Relaxed structures: Ga5PAs2Sb2

In Ga5PAs2Sb2, every Ga atom was replaced by B or Al. Each began in the structure of Ga5PAs2Sb2, and the atoms and the lattice relaxed within its symmetry.

Ga5PAs2Sb2 (I-4m2), relaxed in r2SCAN (VASP):
{"group": "I-4m2", "cell": {"a": 4.113, "c": 29.048}, "sites": [["As", "4f", 0, 0.5, 0.0477], ["Ga", "2a", 0, 0, 0], ["Ga", "4e", 0, 0, 0.2055], ["Ga", "4e", 0, 0, 0.4045], ["P", "2c", 0, 0.5, 0.25], ["Sb", "4f", 0, 0.5, 0.6505]]}

Ga5PAs2Sb2 (I-4m2), relaxed in PBEsol (VASP):
{"group": "I-4m2", "cell": {"a": 4.105, "c": 28.949}, "sites": [["As", "4f", 0, 0.5, 0.0478], ["Ga", "2a", 0, 0, 0], ["Ga", "4e", 0, 0, 0.2057], ["Ga", "4e", 0, 0, 0.4044], ["P", "2c", 0, 0.5, 0.25], ["Sb", "4f", 0, 0.5, 0.6506]]}

Ga5PAs2Sb2 (I-4m2), relaxed in rSCAN (VASP):
{"group": "I-4m2", "cell": {"a": 4.113, "c": 29.077}, "sites": [["As", "4f", 0, 0.5, 0.0479], ["Ga", "2a", 0, 0, 0], ["Ga", "4e", 0, 0, 0.2055], ["Ga", "4e", 0, 0, 0.404], ["P", "2c", 0, 0.5, 0.25], ["Sb", "4f", 0, 0.5, 0.6507]]}

B5PAs2Sb2 (I-4m2), relaxed in PBEsol (VASP):
{"group": "I-4m2", "cell": {"a": 3.464, "c": 24.671}, "sites": [["As", "4f", 0, 0.5, 0.0478], ["B", "2a", 0, 0, 0], ["B", "4e", 0, 0, 0.2074], ["B", "4e", 0, 0, 0.4052], ["P", "2c", 0, 0.5, 0.25], ["Sb", "4f", 0, 0.5, 0.6508]]}

B5PAs2Sb2 (I-4m2), relaxed in rSCAN (VASP):
{"group": "I-4m2", "cell": {"a": 3.472, "c": 24.739}, "sites": [["As", "4f", 0, 0.5, 0.0478], ["B", "2a", 0, 0, 0], ["B", "4e", 0, 0, 0.2071], ["B", "4e", 0, 0, 0.4052], ["P", "2c", 0, 0.5, 0.25], ["Sb", "4f", 0, 0.5, 0.6507]]}

Al5PAs2Sb2 (I-4m2), relaxed in PBEsol (VASP):
{"group": "I-4m2", "cell": {"a": 4.126, "c": 29.125}, "sites": [["Al", "2a", 0, 0, 0], ["Al", "4e", 0, 0, 0.206], ["Al", "4e", 0, 0, 0.405], ["As", "4f", 0, 0.5, 0.0474], ["P", "2c", 0, 0.5, 0.25], ["Sb", "4f", 0, 0.5, 0.6505]]}

Al5PAs2Sb2 (I-4m2), relaxed in rSCAN (VASP):
{"group": "I-4m2", "cell": {"a": 4.126, "c": 29.17}, "sites": [["Al", "2a", 0, 0, 0], ["Al", "4e", 0, 0, 0.2058], ["Al", "4e", 0, 0, 0.4051], ["As", "4f", 0, 0.5, 0.0473], ["P", "2c", 0, 0.5, 0.25], ["Sb", "4f", 0, 0.5, 0.6503]]}

Al5PAs2Sb2 (I-4m2), held on the lattice of Ga5PAs2Sb2, relaxed in r2SCAN (VASP):
{"group": "I-4m2", "cell": {"a": 4.114, "c": 29.048}, "sites": [["Al", "2a", 0, 0, 0], ["Al", "4e", 0, 0, 0.2059], ["Al", "4e", 0, 0, 0.4052], ["As", "4f", 0, 0.5, 0.0473], ["P", "2c", 0, 0.5, 0.25], ["Sb", "4f", 0, 0.5, 0.6503]]}

Al5PAs2Sb2 (I-4m2), held on the lattice of Ga5PAs2Sb2, relaxed in PBEsol (VASP):
{"group": "I-4m2", "cell": {"a": 4.105, "c": 28.949}, "sites": [["Al", "2a", 0, 0, 0], ["Al", "4e", 0, 0, 0.2061], ["Al", "4e", 0, 0, 0.4051], ["As", "4f", 0, 0.5, 0.0473], ["P", "2c", 0, 0.5, 0.25], ["Sb", "4f", 0, 0.5, 0.6505]]}

Al5PAs2Sb2 (I-4m2), held on the lattice of Ga5PAs2Sb2, relaxed in rSCAN (VASP):
{"group": "I-4m2", "cell": {"a": 4.113, "c": 29.065}, "sites": [["Al", "2a", 0, 0, 0], ["Al", "4e", 0, 0, 0.2059], ["Al", "4e", 0, 0, 0.4052], ["As", "4f", 0, 0.5, 0.0473], ["P", "2c", 0, 0.5, 0.25], ["Sb", "4f", 0, 0.5, 0.6503]]}
